Computed properties of Y3ZrRh4 (P4/mmm)

The starting structure is a calculated one from the Alexandria database (agm005927453).

Method
The geometry is from r2SCAN (VASP, 450 eV cutoff) under symmetry constraints. Values from PBEsol (VASP) and the machine-learned potential PET-OMAD-S follow a separate relaxation.

Computing times, on virtual CPUs of a shared Intel Xeon server
Method | k-points | One run
r2SCAN (VASP) | 11×11×3 | not given
r2SCAN (GPAW) | 11×11×3 | 3.8 min on 8 CPUs
PBEsol (VASP) | 11×11×3 | not given
MS-B86bl (VASP) | 11×11×3 | not given
SCAN (VASP) | 11×11×3 | not given
PET-OMAD-S | n/a | under 1 s on 1 CPU
One run is the wall time to compute the 8-atom cell from scratch, at fixed geometry with those k-points, plus any analysis of its bands, orbitals and charges, which differs between methods.

The density of states is a broadened average over interpolated bands, and can be 20% or more from the value at the Fermi level itself. A review of the runs doubts the density of states from r2SCAN (VASP), PBEsol (VASP), MS-B86bl (VASP) and SCAN (VASP), as the k-mesh, or the interpolation on it, may be too coarse.

Structure
The crystal is tetragonal (P4/mmm). Its primitive cell in JSON:
{"lattice_angstrom": [[-3.35, 0.0, 0.0], [0.0, -3.35, 0.0], [0.0, 0.0, 13.8571]], "species": ["Y", "Y", "Y", "Zr", "Rh", "Rh", "Rh", "Rh"], "fractional": [[0.0, 0.0, 0.0], [0.0, 0.0, 0.2521], [0.0, 0.0, 0.7479], [0.0, 0.0, 0.5], [0.5, 0.5, 0.1282], [0.5, 0.5, 0.8718], [0.5, 0.5, 0.3904], [0.5, 0.5, 0.6096]]}

Properties
Method | Formation energy (eV/atom) | Volume per atom (Å³) | Bulk modulus (GPa) | Density of states at E_F (states/eV per atom)
r2SCAN | −0.895 | 19.44 | n/a | 0.47
PBEsol | −0.803 | 18.86 | n/a | 0.52
PET-OMAD-S | −0.819 | 18.81 | 121 | n/a

It has no band gap in r2SCAN.

Stability
At 0 K, PET-OMAD-S finds no imaginary vibration in a supercell of 32 atoms.